Relaxed structures: SnGeCSi5

A uniaxial stress strained SnGeCSi5 along [001]. Positive strain is tensile. Indices refer to the conventional cell of the ordered crystal (P222). The atoms and the rest of the lattice relaxed, so that the only stress is the imposed one.

SnGeCSi5 (P222), -3% uniaxial strain along [001], relaxed in r2SCAN (VASP):
{"group": "P222", "cell": {"a": 5.222, "b": 5.314, "c": 5.403}, "sites": [["C", "1b", 0.5, 0, 0], ["Ge", "1c", 0, 0.5, 0], ["Si", "1h", 0.5, 0.5, 0.5], ["Si", "4u", 0.2901, 0.232, 0.7845], ["Sn", "1d", 0, 0, 0.5]]}

SnGeCSi5 (P222), -3% uniaxial strain along [001], relaxed in PBEsol (GPAW):
{"group": "P222", "cell": {"a": 5.221, "b": 5.304, "c": 5.404}, "sites": [["C", "1b", 0.5, 0, 0], ["Ge", "1c", 0, 0.5, 0], ["Si", "1h", 0.5, 0.5, 0.5], ["Si", "4u", 0.2926, 0.2314, 0.7858], ["Sn", "1d", 0, 0, 0.5]]}

SnGeCSi5 (P222), -1.5% uniaxial strain along [001], relaxed in r2SCAN (VASP):
{"group": "P222", "cell": {"a": 5.29, "b": 5.303, "c": 5.378}, "sites": [["C", "1c", 0, 0.5, 0], ["Ge", "1b", 0.5, 0, 0], ["Si", "1h", 0.5, 0.5, 0.5], ["Si", "4u", 0.232, 0.2898, 0.2157], ["Sn", "1d", 0, 0, 0.5]]}

SnGeCSi5 (P222), -1.5% uniaxial strain along [001], relaxed in PBEsol (GPAW):
{"group": "P222", "cell": {"a": 5.279, "b": 5.301, "c": 5.373}, "sites": [["C", "1c", 0, 0.5, 0], ["Ge", "1b", 0.5, 0, 0], ["Si", "1h", 0.5, 0.5, 0.5], ["Si", "4u", 0.2314, 0.292, 0.2143], ["Sn", "1d", 0, 0, 0.5]]}

SnGeCSi5 (P222), +1.5% uniaxial strain along [001], relaxed in r2SCAN (VASP):
{"group": "P222", "cell": {"a": 5.245, "b": 5.333, "c": 5.464}, "sites": [["C", "1d", 0, 0, 0.5], ["Ge", "1b", 0.5, 0, 0], ["Si", "1h", 0.5, 0.5, 0.5], ["Si", "4u", 0.2318, 0.2159, 0.7106], ["Sn", "1c", 0, 0.5, 0]]}

SnGeCSi5 (P222), +1.5% uniaxial strain along [001], relaxed in PBEsol (GPAW):
{"group": "P222", "cell": {"a": 5.23, "b": 5.314, "c": 5.463}, "sites": [["C", "1d", 0, 0, 0.5], ["Ge", "1b", 0.5, 0, 0], ["Si", "1h", 0.5, 0.5, 0.5], ["Si", "4u", 0.2314, 0.214, 0.7081], ["Sn", "1c", 0, 0.5, 0]]}

SnGeCSi5 (P222), +3% uniaxial strain along [001], relaxed in r2SCAN (VASP):
{"group": "P222", "cell": {"a": 5.225, "b": 5.311, "c": 5.545}, "sites": [["C", "1d", 0, 0, 0.5], ["Ge", "1b", 0.5, 0, 0], ["Si", "1h", 0.5, 0.5, 0.5], ["Si", "4u", 0.2317, 0.2159, 0.7106], ["Sn", "1c", 0, 0.5, 0]]}

SnGeCSi5 (P222), +3% uniaxial strain along [001], relaxed in PBEsol (GPAW):
{"group": "P222", "cell": {"a": 5.207, "b": 5.282, "c": 5.544}, "sites": [["C", "1d", 0, 0, 0.5], ["Ge", "1b", 0.5, 0, 0], ["Si", "1h", 0.5, 0.5, 0.5], ["Si", "4u", 0.2312, 0.2135, 0.7077], ["Sn", "1c", 0, 0.5, 0]]}

SnGeCSi5 (P222), +3% uniaxial strain along [001], other dimensions held, relaxed in r2SCAN (VASP):
{"group": "P222", "cell": {"a": 5.267, "b": 5.354, "c": 5.545}, "sites": [["C", "1d", 0, 0, 0.5], ["Ge", "1b", 0.5, 0, 0], ["Si", "1h", 0.5, 0.5, 0.5], ["Si", "4u", 0.2317, 0.2163, 0.711], ["Sn", "1c", 0, 0.5, 0]]}

SnGeCSi5 (P222), +3% uniaxial strain along [001], other dimensions held, relaxed in PBEsol (GPAW):
{"group": "P222", "cell": {"a": 5.254, "b": 5.344, "c": 5.544}, "sites": [["C", "1d", 0, 0, 0.5], ["Ge", "1b", 0.5, 0, 0], ["Si", "1h", 0.5, 0.5, 0.5], ["Si", "4u", 0.2312, 0.2142, 0.7083], ["Sn", "1c", 0, 0.5, 0]]}
